Relaxed structures: BPO4

One point defect at a time was put into BPO4: P-on-B antisite; P vacancy; B-on-P antisite. The perfect cell has 30 atoms. Its lattice was held, and the atoms relaxed.

A neutral P vacancy in BPO4 (I-4), 30-atom cell, spin-polarized, relaxed in r2SCAN (VASP) (doubtful: the result may have an error that comes from the set-up or the analysis):
{"group": "I-4", "cell": {"a": 9.738, "c": 6.662}, "sites": [["B", "2d", 0, 0.5, 0.75], ["B", "8g", 0.0756, 0.8211, 0.2593], ["O", "8g", 0.0164, 0.2927, 0.3184], ["O", "8g", 0.0262, 0.0669, 0.2031], ["O", "8g", 0.0808, 0.5943, 0.8725], ["O", "8g", 0.129, 0.1613, 0.58], ["O", "8g", 0.166, 0.7695, 0.1004], ["P", "8g", 0.1263, 0.3027, 0.4838]]}

A neutral P vacancy in BPO4 (I-4), 30-atom cell, spin-polarized, relaxed in PBEsol (Quantum ESPRESSO) (doubtful: the result may have an error that comes from the set-up or the analysis):
{"group": "I-4", "cell": {"a": 9.787, "c": 6.674}, "sites": [["B", "2c", 0, 0.5, 0.25], ["B", "8g", 0.0752, 0.1785, 0.7597], ["O", "8g", 0.0163, 0.7074, 0.8166], ["O", "8g", 0.026, 0.9335, 0.7047], ["O", "8g", 0.0799, 0.4053, 0.3725], ["O", "8g", 0.129, 0.8395, 0.0788], ["O", "8g", 0.1657, 0.2294, 0.6003], ["P", "8g", 0.1266, 0.6973, 0.9832]]}

A neutral B-on-P antisite in BPO4 (I-4), 30-atom cell, spin-polarized, relaxed in r2SCAN (VASP):
{"group": "I-4", "cell": {"a": 9.738, "c": 6.662}, "sites": [["B", "2a", 0, 0, 0], ["B", "2d", 0, 0.5, 0.75], ["B", "8g", 0.0948, 0.8073, 0.2514], ["O", "8g", 0.0079, 0.1122, 0.1412], ["O", "8g", 0.0217, 0.6975, 0.3604], ["O", "8g", 0.07, 0.6027, 0.8732], ["O", "8g", 0.1001, 0.1677, 0.6148], ["O", "8g", 0.1955, 0.7408, 0.1196], ["P", "8g", 0.1051, 0.3013, 0.4958]]}

A neutral B-on-P antisite in BPO4 (I-4), 30-atom cell, spin-polarized, relaxed in PBEsol (Quantum ESPRESSO):
{"group": "I-4", "cell": {"a": 9.787, "c": 6.674}, "sites": [["B", "2a", 0, 0, 0], ["B", "2d", 0, 0.5, 0.75], ["B", "8g", 0.0947, 0.1925, 0.2505], ["O", "8g", 0.0067, 0.8877, 0.1406], ["O", "8g", 0.0221, 0.3026, 0.359], ["O", "8g", 0.0696, 0.3973, 0.873], ["O", "8g", 0.0997, 0.8334, 0.6145], ["O", "8g", 0.1961, 0.2583, 0.1195], ["P", "8g", 0.105, 0.699, 0.4956]]}
